Relaxed structures: Zn5SeTe4

In Zn5SeTe4, every Zn atom was replaced by Cd or Hg. Each began in the structure of Zn5SeTe4, and the atoms and the lattice relaxed within its symmetry.

Zn5SeTe4 (R3m), relaxed in LDA (SIESTA):
{"group": "R3m", "cell": {"a": 4.188, "c": 51.134}, "sites": [["Se", "3a", 0, 0, 0.1506], ["Te", "3a", 0, 0, 0.3507], ["Te", "3a", 0, 0, 0.5474], ["Te", "3a", 0, 0, 0.7524], ["Te", "3a", 0, 0, 0.949], ["Zn", "3a", 0, 0, 0.1034], ["Zn", "3a", 0, 0, 0.3], ["Zn", "3a", 0, 0, 0.4964], ["Zn", "3a", 0, 0, 0.7017], ["Zn", "3a", 0, 0, 0.8984]]}

Cd5SeTe4 (R3m), relaxed in LDA (SIESTA):
{"group": "R3m", "cell": {"a": 4.464, "c": 54.59}, "sites": [["Cd", "3a", 0, 0, 0.1016], ["Cd", "3a", 0, 0, 0.2983], ["Cd", "3a", 0, 0, 0.5035], ["Cd", "3a", 0, 0, 0.7], ["Cd", "3a", 0, 0, 0.8967], ["Se", "3a", 0, 0, 0.8491], ["Te", "3a", 0, 0, 0.051], ["Te", "3a", 0, 0, 0.2477], ["Te", "3a", 0, 0, 0.4527], ["Te", "3a", 0, 0, 0.6494]]}

Hg5SeTe4 (R3m), relaxed in LDA (SIESTA):
{"group": "R3m", "cell": {"a": 4.471, "c": 54.579}, "sites": [["Hg", "3a", 0, 0, 0.1014], ["Hg", "3a", 0, 0, 0.2985], ["Hg", "3a", 0, 0, 0.503], ["Hg", "3a", 0, 0, 0.6999], ["Hg", "3a", 0, 0, 0.8974], ["Se", "3a", 0, 0, 0.8495], ["Te", "3a", 0, 0, 0.0508], ["Te", "3a", 0, 0, 0.248], ["Te", "3a", 0, 0, 0.4521], ["Te", "3a", 0, 0, 0.6494]]}
